Relaxed structures: Ti5Cr2C2N5

The amount of Pb in Ti5Cr2C2N5 was varied, by putting it in place of one Ti atom (site 3 of 5) in cells of 42 and 14 atoms. In each cell the atoms and the lattice relaxed.

Pb substituting for Ti (site 3 of 5) in Ti5Cr2C2N5 (R3m), 6.67% Pb, spin-polarized, relaxed in PBEsol:
42
Lattice="-4.5383 2.6202 -0.0002 4.5383 2.6202 0.0004 -1.5138 -0.874 -16.7735" pbc="T T T"
Cr -3.028 1.745 -16.721
Cr -0.001 1.746 -16.718
Cr 3.024 1.746 -16.718
N -1.513 0.874 -15.478
N -3.025 3.493 -15.478
N -0.001 3.493 -15.478
Ti 0.001 0 -14.374
Ti -1.512 2.621 -14.384
Ti 1.514 2.621 -14.374
N -3.025 1.747 -13.18
N -0.002 1.747 -13.179
N -1.514 4.365 -13.179
Cr -1.514 0.871 -12.061
Cr 1.51 0.874 -12.06
Cr 0.001 3.494 -12.059
N -0.002 -0.001 -10.988
N -1.514 2.619 -10.999
N 1.511 2.619 -10.988
Ti -3.028 1.745 -9.867
Ti -0.001 1.744 -9.868
Ti 3.023 1.747 -9.868
N -1.515 0.731 -8.621
N 1.388 0.943 -8.621
N 0.121 3.564 -8.623
Ti 0 0.001 -7.251
Pb -1.512 2.621 -7.252
Ti 1.514 2.619 -7.251
N -3.163 1.668 -5.944
N 0.136 1.668 -5.94
N 3.025 1.904 -5.94
Ti -1.512 0.876 -4.649
Ti -3.023 3.493 -4.649
Ti -0.002 3.492 -4.649
C 0 0 -3.479
C -1.513 2.62 -3.482
C 1.513 2.62 -3.479
Ti -3.029 1.745 -2.222
Ti 0.004 1.745 -2.221
Ti 3.026 1.751 -2.22
C -1.513 0.874 -0.962
C -3.025 3.493 -0.962
C -0.001 3.493 -0.963

Pb substituting for Ti (site 3 of 5) in Ti5Cr2C2N5 (R3m), 20% Pb, spin-polarized, relaxed in PBEsol:
14
Lattice="1.5071 2.6104 0 -1.5071 2.6104 0 0 -1.7403 18.4135" pbc="T T T"
Cr 0 0 0.155
N 0 1.74 1.375
Ti 0 3.481 2.517
N 0 0 3.695
Cr 0 1.74 4.825
N 0 3.481 5.91
Ti 0 0 7.258
N 0 1.74 8.16
Pb 0 3.481 10.62
N 0 0 12.686
Ti 0 1.74 13.709
C 0 3.481 15.028
Ti 0 0 16.228
C 0 1.74 17.521
